Orthorhombic Pb4SSeTe2 from first principles

This crystal was modelled from Pb4SSeTe2 (Pmm2; itself made from PbS by substitution) by rearranging the Se and Te atoms into a pattern of space group Fmmm.

Method
Our DFT code relaxed the cell in PBE, with our DFT code's soft PAW datasets, plane waves to 420 eV, Gaussian smearing of 0.02 eV. A copy was also relaxed with the machine-learned potential PET-OMat-S.

Computing times, on virtual CPUs of a shared Intel Xeon (Granite Rapids) server
Method | k-points | One run
PBE (our DFT code) | 4×4×4 | 1.7 min on 2 CPUs
r2SCAN+rVV10 (our DFT code) | 4×4×4 | 99 s on 2 CPUs
PET-OMat-S | n/a | under 1 s on 1 CPU
One run is the wall time to compute the 16-atom cell from scratch, at fixed geometry with those k-points, plus any analysis of its bands, orbitals and charges, which differs between methods.

Spin-orbit coupling is left out of the properties listed below, though the crystal holds Pb and Te. The formation energy's elemental references include the S8 molecule.

Structure
The crystal is orthorhombic (Fmmm). Its primitive cell in POSCAR format:
Pb4SSeTe2
1.0
4.4659 -6.3701 0
4.4659 6.3701 0
-4.4659 0 8.9845
S Se Te Pb
2 2 4 8
Direct
0.2508 0.7508 0.0016
0.7508 0.2508 0.0016
0.1315 0.1315 0.7629
0.8701 0.8701 0.2403
0.6218 0.6218 0.7437
0.5008 0.0008 0.5016
0.0008 0.5008 0.5016
0.3798 0.3798 0.2596
0.0008 0.0008 0.0016
0.5008 0.5008 0.0016
0.3802 0.8924 0.7726
0.8924 0.3802 0.7726
0.234 0.234 0.5016
0.7676 0.7676 0.5016
0.1092 0.6214 0.2306
0.6214 0.1092 0.2306

Properties
Band gap (eV): PBE gives 0.44
Formation energy (eV/atom): PBE gives −0.462, PET-OMat-S gives −0.465
Volume per atom (Å³): PBE gives 31.95, PET-OMat-S gives 31.95
Bulk modulus (GPa): PET-OMat-S gives 43

In PBE the gap is direct in this ordered cell; the valence edge is mainly Te p and Pb s; the conduction edge is mainly Pb p. The tight-binding model GFN1-xTB disagrees on the bulk modulus, giving 99 GPa. Local-orbital LDA in the program CP2K disagrees on the band gap, giving 0.06 eV.

Stability
At 0 K, PET-OMat-S finds it unstable, with imaginary vibration at the zone centre (down to 71i cm⁻¹).